Relaxed structures: GaSe

One point defect at a time was put into a sheet of strained GaSe: Ga vacancy; Se vacancy. The perfect cell has 36 atoms. Its lattice was held, and the atoms relaxed.

A sheet of GaSe, under -0.8% of biaxial strain in its plane, relaxed in PBEsol (GPAW):
36
Lattice="11.1665 0 0 -5.5833 9.6705 0 0 0 17.8169" pbc="T T F"
Se 0 2.149 6.49
Se 3.722 2.149 6.49
Se 7.444 2.149 6.49
Se -1.861 5.373 6.49
Se 1.861 5.373 6.49
Se 5.583 5.373 6.49
Se -3.722 8.596 6.49
Se 0 8.596 6.49
Se 3.722 8.596 6.49
Ga 0 0 7.688
Ga 3.722 0 7.688
Ga 7.444 0 7.688
Ga -1.861 3.223 7.688
Ga 1.861 3.223 7.688
Ga 5.583 3.223 7.688
Ga -3.722 6.447 7.688
Ga 0 6.447 7.688
Ga 3.722 6.447 7.688
Ga 0 0 10.129
Ga 3.722 0 10.129
Ga 7.444 0 10.129
Ga -1.861 3.223 10.129
Ga 1.861 3.223 10.129
Ga 5.583 3.223 10.129
Ga -3.722 6.447 10.129
Ga 0 6.447 10.129
Ga 3.722 6.447 10.129
Se 0 2.149 11.327
Se 3.722 2.149 11.327
Se 7.444 2.149 11.327
Se -1.861 5.373 11.327
Se 1.861 5.373 11.327
Se 5.583 5.373 11.327
Se -3.722 8.596 11.327
Se 0 8.596 11.327
Se 3.722 8.596 11.327

A neutral Ga vacancy in a sheet of GaSe, under -0.8% of biaxial strain in its plane, 36-atom cell, spin-polarized, relaxed in PBEsol (GPAW):
35
Lattice="11.1665 0 0 -5.5833 9.6705 0 0 0 17.8169" pbc="T T F"
Se 3.727 2.152 6.515
Se 7.44 2.152 6.515
Se -1.842 5.384 6.479
Se 1.842 5.384 6.479
Se 5.583 5.367 6.515
Se 0 8.574 6.479
Se 0 1.902 7.011
Se -3.936 8.72 7.011
Se 3.936 8.72 7.011
Ga 3.769 0.008 7.72
Ga 7.397 0.008 7.72
Ga 5.583 3.223 7.719
Ga 1.892 3.26 7.72
Ga 9.275 3.26 7.72
Ga 0 6.447 7.715
Ga 3.706 6.402 7.72
Ga 7.461 6.402 7.72
Ga 0 0 8.943
Ga 3.769 0.008 10.167
Ga 7.398 0.008 10.167
Ga 5.583 3.223 10.168
Ga 1.892 3.26 10.167
Ga 9.275 3.26 10.167
Ga 0 6.447 10.172
Ga 3.706 6.402 10.167
Ga 7.461 6.402 10.167
Se 0 1.902 10.876
Se -3.936 8.72 10.876
Se 3.936 8.72 10.876
Se 3.727 2.152 11.371
Se 7.44 2.152 11.371
Se -1.842 5.384 11.408
Se 1.842 5.384 11.408
Se 5.583 5.367 11.371
Se 0 8.574 11.408

A neutral Se vacancy in a sheet of GaSe, under -0.8% of biaxial strain in its plane, 36-atom cell, relaxed in PBEsol (GPAW):
35
Lattice="11.1665 0 0 -5.5833 9.6705 0 0 0 17.8169" pbc="T T F"
Se 5.583 5.373 6.443
Se 0 8.596 6.421
Se 3.607 2.167 6.543
Se 7.56 2.167 6.543
Se -1.819 5.263 6.543
Se 1.819 5.263 6.543
Se -3.796 8.687 6.543
Se 3.796 8.687 6.543
Ga 0 0.359 7.719
Ga -1.55 3.044 7.719
Ga 1.55 3.044 7.719
Ga 5.583 3.232 7.654
Ga 3.729 6.443 7.654
Ga 7.437 6.443 7.654
Ga 0 6.466 7.66
Ga -1.844 9.661 7.66
Ga 1.844 9.661 7.66
Ga 5.583 3.228 10.092
Ga 3.726 6.445 10.092
Ga 7.44 6.445 10.092
Ga 0 6.481 10.099
Ga -1.832 9.653 10.099
Ga 1.832 9.653 10.099
Ga 0 0.1 10.181
Ga -1.775 3.174 10.181
Ga 1.775 3.174 10.181
Se 3.722 2.144 11.281
Se 7.445 2.144 11.281
Se -1.857 5.375 11.281
Se 1.857 5.375 11.281
Se 5.583 5.373 11.295
Se -3.718 8.599 11.281
Se 3.718 8.599 11.281
Se 0 8.596 11.353
Se 0 2.149 11.548
